Orthorhombic Cr3PtB2C from first principles

The starting structure is that of Mo3NiB3 (Cmcm), with Mo replaced by Cr, the B on one of its sites replaced by C, and Ni replaced by Pt.

VASP relaxed the atoms and the lattice in PBE, with PBE PAW potentials (B, C, Cr_pv, Pt), a 520 eV cutoff, Gaussian smearing of 0.1 eV and 9×9×3 k-points along the computed cell's own vectors. The spins are collinear and spin–orbit coupling is left out, so no moment has an orbital part. An atom's moment is the part within a sphere round it, so the atoms' moments needn't add up to the cell's. In a test, such moments on V to Ni lay typically 0.2 to 0.4 μB from measured ordered moments. In a test, a search of spin orders like the one below ended with antiparallel spins for three in four known antiferromagnets, and with parallel ones for seven in eight ferromagnets.

Computing times, on virtual CPUs of a shared Intel Xeon server
Method | k-points | Work | Runs | Total CPU time
PBE (VASP) | 9×9×3 | 1 cell of 14 atoms, relaxed | 10 | 20 h
A total includes any relaxation, mostly from another method's geometry, and further runs for band edges, spin states, other properties or references, whose cells and meshes can differ.

The PBE formation energy is against the pure elements, each relaxed by the same method, and has no fitted corrections. In a test on known compounds, such values lay typically 0.05 eV per atom from measured enthalpies, and over 0.18 in one case of ten. It doesn't show whether the crystal is stable against other compounds.

The crystal is orthorhombic (Cmcm). Its 14-atom cell in fractional coordinates:
a, b, c = 4.251, 4.251, 10.794 Å; α, β, γ = 90°, 90°, 136.25°
B 0.092 0.908 0.3784
B 0.908 0.092 0.6216
B 0.092 0.908 0.1216
B 0.908 0.092 0.8784
C 0.2089 0.7911 0.25
C 0.7911 0.2089 0.75
Cr 0.7871 0.2129 0.3661
Cr 0.2129 0.7871 0.6339
Cr 0.7871 0.2129 0.1339
Cr 0.2129 0.7871 0.8661
Cr 0.5015 0.4985 0.25
Cr 0.4985 0.5015 0.75
Pt 0.5 0.5 0.5
Pt 0.5 0.5 0

Spin moments in μB, in the same order of atoms:
PBE: 0.00 0.00 0.00 0.00 −0.01 0.01 0.90 −0.90 0.90 −0.90 −0.85 0.85 0.00 0.00

Property | Method and value
Net spin moment of the 14-atom cell | PBE gives 0.00 μB
Formation energy | PBE gives −0.103 eV/atom
Volume | PBE gives 9.63 Å³ per atom

In PBE the state given has antiparallel spins that cancel, and no gap or one of under 0.1 eV. Its spins started with sizes of 3 μB on Cr. The crystal was first relaxed from a start with parallel spins, and two other patterns of signs were then tried at that geometry. The lower lay 2 meV per atom of Cr below the first state, so it was relaxed in its turn and is the one given. The first had no atom with a moment of 0.1 μB or more, with a net moment of 0.00 μB for this cell. So small a difference leaves the true order open. The relaxation kept the symmetry of the atoms and their starting spins. Any distortions of under 0.02 Å were then averaged out.